Relaxed structures: VNbO4

The amount of F in VNbO4 was varied, by putting it in place of one O atom (next to 1 Nb and 2 V) in cells of 24, 12 and 6 atoms. In each cell the atoms and the lattice relaxed.

F substituting for O (next to 1 Nb and 2 V) in VNbO4 (Imm2), 6.25% F, spin-polarized, relaxed in PBEsol (VASP):
{"group": "Fmm2", "cell": {"a": 7.879, "b": 12.133, "c": 17.904}, "sites": [["F", "4a", 0, 0, 0.4238], ["Nb", "4a", 0, 0, 0.3037], ["Nb", "4a", 0, 0, 0.807], ["Nb", "8b", 0.25, 0.25, 0.0584], ["O", "4a", 0, 0, 0.9185], ["O", "8b", 0.25, 0.25, 0.1678], ["O", "8c", 0, 0.1221, 0.245], ["O", "8c", 0, 0.1259, 0.7498], ["O", "8c", 0, 0.2473, 0.5822], ["O", "8d", 0.2451, 0, 0.3366], ["O", "16e", 0.2482, 0.1247, 0.9996], ["V", "8c", 0, 0.2491, 0.6903], ["V", "8d", 0.2349, 0, 0.9443]]}

F substituting for O (next to 1 Nb and 2 V) in VNbO4 (Imm2), 12.5% F, spin-polarized, relaxed in PBEsol (VASP):
12
Lattice="-1.959 2.977 -4.6423 -1.959 -2.977 -4.6423 -7.8486 0 0.0066" pbc="T T T"
O -9.813 0.021 -7.018
O -5.881 -0.005 -6.95
Nb -9.811 1.488 -5.946
Nb -5.87 1.488 -5.877
O -7.883 1.488 -5.375
O -3.878 1.488 -5.349
O -5.881 1.488 -3.87
F -1.958 1.488 -3.784
V -7.738 1.488 -3.429
V -4.036 1.488 -3.383
O -7.854 -0.021 -2.376
O -3.922 0.005 -2.307

F substituting for O (next to 1 Nb and 2 V) in VNbO4 (Imm2), 25% F, spin-polarized, relaxed in PBEsol (VASP):
6
Lattice="3.9018 0 0 1.9509 2.825 -5.0258 -1.9509 2.825 5.0258" pbc="T T T"
O 3.902 2.79 -2.471
Nb 3.902 4.238 -1.404
O 1.951 4.238 -0.754
F 0 4.238 0.831
V 1.951 4.238 1.243
O 1.951 2.86 2.555
